Relaxed structures: Ca3N2

Films of Ca3N2 were cut with (11-20) or (10-11) faces. Each has the bulk's composition, and bare surfaces. The in-plane lattice was held at the bulk's, and all atoms relaxed.

Ca3N2 (P-3m1), relaxed in HSE06:
{"group": "P-3m1", "cell": {"a": 3.872, "c": 6.638}, "sites": [["Ca", "1a", 0, 0, 0], ["Ca", "2d", "1/3", "2/3", 0.3381], ["N", "2d", "1/3", "2/3", 0.763]]}

The (11-20) surface of Ca3N2 (P-3m1), 9.6 Å film, relaxed in HSE06:
25
Lattice="6.6299 0 0 0 6.7093 0 0 0 20.6694" pbc="T T F"
Ca 4.133 1.209 6.278
Ca 2.497 5.501 6.278
N 1.828 1.001 6.645
N 4.802 5.709 6.645
Ca 0 3.355 6.957
Ca 0 0 7.771
N 5.009 2.285 8.258
N 1.621 4.424 8.258
Ca 2.418 2.108 8.567
Ca 4.211 4.602 8.567
Ca 5.224 0.971 10.335
N 1.134 1.267 10.335
Ca 0 3.355 10.335
N 5.496 5.443 10.335
Ca 1.406 5.738 10.335
Ca 2.418 2.108 12.102
Ca 4.211 4.602 12.102
N 5.009 2.285 12.411
N 1.621 4.424 12.411
Ca 0 0 12.898
Ca 0 3.355 13.712
N 1.828 1.001 14.024
N 4.802 5.709 14.024
Ca 4.133 1.209 14.391
Ca 2.497 5.501 14.391

The (11-20) surface of Ca3N2 (P-3m1), 9.6 Å film, relaxed in PBEsol:
25
Lattice="6.6189 0 0 0 6.6416 0 0 0 20.6694" pbc="T T F"
Ca 4.127 1.211 6.31
Ca 2.492 5.431 6.31
N 1.832 0.978 6.696
N 4.787 5.663 6.696
Ca 0 3.321 6.978
Ca 0 0 7.81
N 5.009 2.27 8.276
N 1.61 4.372 8.276
Ca 2.417 2.084 8.596
Ca 4.202 4.557 8.596
Ca 5.214 0.973 10.335
N 1.108 1.25 10.335
Ca 0 3.321 10.335
N 5.511 5.392 10.335
Ca 1.405 5.668 10.335
Ca 2.417 2.084 12.073
Ca 4.202 4.557 12.073
N 5.009 2.27 12.393
N 1.61 4.372 12.393
Ca 0 0 12.859
Ca 0 3.321 13.692
N 1.832 0.978 13.973
N 4.787 5.663 13.973
Ca 4.127 1.211 14.359
Ca 2.492 5.431 14.359

The (11-20) surface of Ca3N2 (P-3m1), 9.6 Å film, relaxed in r2SCAN:
25
Lattice="6.5666 0 0 0 6.7215 0 0 0 20.6694" pbc="T T F"
Ca 4.106 1.211 6.253
Ca 2.46 5.511 6.253
N 1.805 1.01 6.639
N 4.761 5.711 6.639
Ca 0 3.361 6.937
Ca 0 0 7.792
N 4.964 2.284 8.256
N 1.603 4.438 8.256
Ca 2.407 2.113 8.562
Ca 4.16 4.608 8.562
Ca 5.171 0.982 10.335
N 1.128 1.262 10.335
Ca 0 3.361 10.335
N 5.439 5.46 10.335
Ca 1.396 5.74 10.335
Ca 2.407 2.113 12.108
Ca 4.16 4.608 12.108
N 4.964 2.284 12.413
N 1.603 4.438 12.413
Ca 0 0 12.878
Ca 0 3.361 13.732
N 1.805 1.01 14.03
N 4.761 5.711 14.03
Ca 4.106 1.211 14.416
Ca 2.46 5.511 14.416

The (10-11) surface of Ca3N2 (P-3m1), 8.9 Å film, relaxed in HSE06:
15
Lattice="3.8736 0 0 -1.9368 7.4305 0 0 0 20.885" pbc="T T F"
Ca 0 5.675 6.443
N 1.937 6.608 7.219
Ca 1.937 1.701 7.573
N 0 3.32 7.836
Ca 1.937 4.514 8.517
Ca 1.937 7.404 9.398
N 1.937 1.109 10.039
Ca 0 2.989 10.443
N 1.937 4.869 10.846
Ca 0 6.005 11.487
Ca 1.937 1.464 12.368
N 0 2.658 13.049
Ca 1.937 4.277 13.312
N 0 6.8 13.666
Ca 0 0.303 14.442

The (10-11) surface of Ca3N2 (P-3m1), 8.9 Å film, relaxed in PBEsol:
15
Lattice="3.8345 0 0 -1.9173 7.4053 0 0 0 20.885" pbc="T T F"
Ca 0 5.651 6.457
N 1.917 6.579 7.247
Ca 1.917 1.718 7.591
N 0 3.314 7.863
Ca 1.917 4.513 8.544
Ca 1.917 7.389 9.399
N 1.917 1.139 10.016
Ca 0 2.979 10.443
N 1.917 4.819 10.869
Ca 0 5.974 11.486
Ca 1.917 1.444 12.341
N 0 2.643 13.022
Ca 1.917 4.24 13.294
N 0 6.784 13.638
Ca 0 0.306 14.428

The (10-11) surface of Ca3N2 (P-3m1), 8.9 Å film, relaxed in r2SCAN:
15
Lattice="3.8807 0 0 -1.9403 7.3764 0 0 0 20.885" pbc="T T F"
Ca 0 5.594 6.436
N 1.94 6.551 7.22
Ca 1.94 1.645 7.563
N 0 3.277 7.836
Ca 1.94 4.461 8.514
Ca 1.94 7.331 9.405
N 1.94 1.096 10.044
Ca 0 2.967 10.443
N 1.94 4.839 10.841
Ca 0 5.98 11.48
Ca 1.94 1.474 12.371
N 0 2.658 13.049
Ca 1.94 4.289 13.322
N 0 6.76 13.666
Ca 0 0.341 14.449
